Relaxed structures: MgZnO2

Films of MgZnO2 with (010) faces were cut to different thicknesses. Each has the bulk's composition, and bare surfaces. Indices refer to the conventional cell of the ordered crystal (Pmc21). On the hexagonal axes of the simpler crystal in which Mg and Zn aren't told apart, (010) is of the type {10-10}. The in-plane lattice was held at the bulk's, and all atoms relaxed.

The (010) surface of MgZnO2 (Pmc21), 5.6 Å film, relaxed in r2SCAN (VASP):
8
Lattice="5.1623 0 0 0 3.264 0 0 0 16.7771" pbc="T T F"
O 4.51 0 6.522
Mg 2.664 0 6.863
Zn 5.144 1.632 7.263
O 1.934 1.632 7.475
O 4.515 1.632 9.302
Zn 2.562 1.632 9.514
Mg 0.083 0 9.914
O 1.928 0 10.255
